Relaxed structures: BiSeI

The amount of Sn in BiSeI was varied, by putting it in place of one Bi atom in cells of 24 and 12 atoms. In each cell the atoms and the lattice relaxed.

Sn substituting for Bi in BiSeI (P21/m), 12.5% Sn, relaxed in r2SCAN+D3(BJ):
24
Lattice="-7.0827 0 -6.8693 -7.9009 0 6.6939 0.4091 8.4109 -6.7816" pbc="T T T"
Se -7.569 3.164 -8.529
Se -7.588 7.36 -8.517
Bi -8.745 5.248 -6.996
Sn -12.938 7.36 -6.838
Bi -5.417 3.141 -6.722
Bi -5.432 7.36 -6.722
Se -6.549 0.993 -5.238
Se -6.597 5.252 -5.193
I -10.155 3.128 -4.986
I -10.283 7.36 -5.036
I -2.663 3.18 -4.899
I -2.664 7.36 -4.915
I -11.929 1.006 -2.021
I -4.416 1.06 -1.951
I -11.908 5.249 -2.038
I -4.438 5.302 -1.933
Se -7.937 7.36 -1.779
Se -7.978 3.145 -1.747
Bi -1.625 1.028 -0.156
Bi -9.155 1.061 -0.214
Bi -9.117 5.28 -0.243
Bi -5.826 3.167 0.059
Se -6.958 5.315 1.543
Se -7.006 1.056 1.589

Sn substituting for Bi in BiSeI (P21/m), 12.5% Sn, relaxed in rVV10:
24
Lattice="-7.2441 0 -6.6872 -8.0474 0 6.4818 0.4016 8.5412 -6.5845" pbc="T T T"
Se -7.703 3.214 -8.415
Se -7.721 7.474 -8.401
Bi -8.935 5.331 -6.869
Sn -13.23 7.474 -6.587
Bi -5.557 3.191 -6.497
Bi -5.571 7.474 -6.493
Se -6.76 1.034 -4.981
Se -6.788 5.331 -4.954
I -10.38 3.178 -4.832
I -10.445 7.474 -4.841
I -2.734 3.228 -4.729
I -2.731 7.474 -4.745
I -12.158 5.332 -2.052
I -12.17 1.032 -2.037
I -4.512 1.074 -1.949
I -4.524 5.374 -1.935
Se -8.105 3.192 -1.83
Se -8.053 7.474 -1.847
Bi -9.337 1.075 -0.284
Bi -9.3 5.357 -0.311
Bi -1.654 1.049 -0.209
Bi -5.958 3.215 0.087
Se -7.19 1.075 1.63
Se -7.161 5.372 1.603

Sn substituting for Bi in BiSeI (P21/m), 25% Sn, relaxed in r2SCAN+D3(BJ):
12
Lattice="0.4105 4.1952 -6.7589 -0.4105 4.1952 6.7589 7.4696 -4.1952 0.0844" pbc="T T T"
I 3.04 0.998 -1.829
I 3.04 5.295 -1.829
Se 6.997 -1.049 -1.583
Se 7.013 3.146 -1.581
Bi 5.839 -3.154 -0.063
Bi 5.839 1.057 -0.063
Bi 1.672 3.146 0.146
Sn 1.624 7.342 0.145
Se 0.523 1.018 1.642
Se 0.523 5.275 1.642
I 4.295 -1.049 1.914
I 4.413 3.146 1.967

Sn substituting for Bi in BiSeI (P21/m), 25% Sn, relaxed in rVV10:
12
Lattice="0.4002 4.2625 -6.5513 -0.4002 4.2625 6.5513 7.6253 -4.2625 0.1026" pbc="T T T"
I 3.107 1.022 -1.816
I 3.107 5.372 -1.816
Se 7.178 -1.066 -1.637
Se 7.212 3.197 -1.626
Bi 5.965 -3.202 -0.105
Bi 5.965 1.07 -0.105
Bi 1.692 3.197 0.183
Sn 1.643 7.459 0.228
Se 0.473 1.056 1.713
Se 0.473 5.337 1.713
I 4.436 -1.066 1.94
I 4.502 3.197 1.945
